Ge5S4Te (R-3m)

This crystal was derived from Pb5S4Te (R-3m; itself made from PbS by substitution) by replacing Pb by Ge.

The geometry is from r2SCAN (500 eV cutoff) under symmetry constraints. Values from the hybrid HSE06, PBEsol and the machine-learned potential PET-OMat-S follow a separate relaxation.

Computing times, on virtual CPUs of a shared Intel Xeon server
Method | k-points | One run
r2SCAN | 8×8×8 | 3.9 min on 2 CPUs
PBEsol | 8×8×8 | 2.8 min on 1 CPU
r2SCAN+rVV10 | 8×8×8 | 2.5 min on 1 CPU
HISS | 4×4×4 | 2.7 min on 2 CPUs
HSE06 | 4×4×4 | 3.1 min on 2 CPUs
PET-OMat-S | n/a | under 1 s on 1 CPU
One run is the wall time to compute the 10-atom cell from scratch, at fixed geometry with those k-points, plus any analysis of its bands, orbitals and charges, which differs between methods. Semilocal runs correct the energies, forces and stresses of HISS and HSE06 for a coarse k-mesh, and a single run's time leaves them out.

A machine-learned potential finds that this structure, once disturbed, distorts and gains at least 31 meV per atom. Spin-orbit coupling is left out of the properties listed below, though the crystal holds Te. The formation energy's elemental references include the S8 molecule. The HSE06 k-mesh is coarse, which can put its gap about 0.1 eV off.

Property | r2SCAN | HSE06 | PBEsol | PET-OMat-S
Band gap (eV) | 0.10 | 0.30 | 0.00 | n/a
Formation energy (eV/atom) | −0.100 | −0.087 | −0.226 | −0.159
Volume per atom (Å³) | 20.96 | 20.92 | 20.27 | 21.42
Bulk modulus (GPa) | n/a | n/a | 68 | 57
Shear modulus (GPa) | n/a | n/a | 49 | 34
Debye temperature from elasticity (K) | n/a | n/a | 377 | 319
Highest TO phonon at Γ (cm⁻¹) | 246 | n/a | 247 | 248

The r2SCAN gap is so narrow that the bands may be crossed or inverted.

The polar vibrations of monochalcogenides of Ge, Sn or Pb are sensitive to the pseudopotential, the basis and, with a narrow gap or none, the k-mesh. Under one functional, two programs can differ on them by tens of cm⁻¹, and even on whether the cell is stable, so a difference between methods needn't come from the functional. At 0 K, r2SCAN finds it unstable, with imaginary vibration at the zone centre (down to 154i cm⁻¹).

data_Ge5S4Te
_symmetry_space_group_name_H-M 'R-3m'
_symmetry_Int_Tables_number 166
_cell_length_a 3.906
_cell_length_b 3.906
_cell_length_c 47.6
_cell_angle_alpha 90
_cell_angle_beta 90
_cell_angle_gamma 120
loop_
_atom_site_label
_atom_site_fract_x
_atom_site_fract_y
_atom_site_fract_z
S1 0 0 0.3013
S2 0 0 0.0959
Te1 0 0 0.5
Ge1 0 0 0
Ge2 0 0 0.3973
Ge3 0 0 0.2055